Tetragonal RhCu2Ga from first principles

The starting structure is a calculated one from the Alexandria database (agm001203051).

Our DFT code relaxed the cell in r2SCAN, with our DFT code's soft PAW datasets, plane waves to 500 eV, Gaussian smearing of 0.1 eV. A copy was also relaxed with PBEsol (our DFT code).

Computing times, on virtual CPUs of a shared AMD EPYC server
Method | k-points | One run
r2SCAN (our DFT code) | 10×10×9 | 32 s on 1 CPU
PBEsol (our DFT code) | 10×10×9 | 25 s on 1 CPU
LAK (VASP) | 10×10×9 | not given
HSE06 (our DFT code) | 8×8×7 | 47 s on 2 CPUs
HISS (our DFT code) | 8×8×7 | 42 s on 2 CPUs
PBEsol+DMFT (w2dynamics) | 16×16×16 | not given
One run is the wall time to compute the 4-atom cell from scratch, at fixed geometry with those k-points, plus any analysis of its bands, orbitals and charges, which differs between methods. DMFT's k-points and times are for primitive cells, which can have fewer atoms, and one run covers its bands and all the iterations of its loop.

The plasma energy is the unscreened one, from the bands' slopes on the Fermi surface, which was sampled on a fine grid of its own, and not on the k-mesh. It is not the plasmon's energy, which is shifted by transitions between bands. Among metals that have been measured, Drude fits to optical data mostly come within 10% of such values for simple and noble metals. They are up to about 40% lower for transition metals and their compounds, and lower still for strongly correlated ones. The mean over directions is a root mean square, and can be far from the value in any one direction: here the values in the basal plane and along c differ by a factor of up to 1.6. The product ρλ of resistivity and mean free path follows from the Fermi surface alone, which was sampled on a fine grid of its own, and not on the k-mesh. It assumes one mean free path λ for all electrons, and gives neither ρ nor λ by itself. The smaller it is, the less resistivity a thin film's or wire's surfaces add. As a guide to real films it is rough: among metals that have been measured, fits to resistivity against thickness match it for some, and are larger for most, at times tenfold. The mean over directions is a harmonic one, and can be far from the value in any one direction: here the values in the basal plane and along c differ by a factor of up to 2.2.

Tetragonal, P4/mmm (No. 123), with a = 3.597 Å, c = 3.911 Å
Cu 2e (0, 1/2, 1/2)
Ga 1c (1/2, 1/2, 0)
Rh 1a (0, 0, 0)

At 0 K, PBEsol finds no imaginary vibration in a supercell of 192 atoms.

Formation energy (eV/atom): r2SCAN gives −0.332, PBEsol gives −0.325
Volume per atom (Å³): r2SCAN gives 12.65, PBEsol gives 12.50
Drude plasma energy (mean over directions), in eV: r2SCAN gives 5.00, PBEsol gives 4.90
Resistivity times mean free path, ρλ (mean over directions), in 10⁻¹⁶ Ω m²: r2SCAN gives 15.5, PBEsol gives 15.5

It has no band gap in r2SCAN. It has none in HSE06 or HISS either. Dynamical mean-field theory (PBEsol+DMFT in w2dynamics; U = 4.5 eV and J = 0.67 eV on Rh d) describes the paramagnet at 600 K. Such results depend on U and J. The paramagnet is a Fermi liquid. It has a mass enhancement of 1.1 and no large unscreened d moment.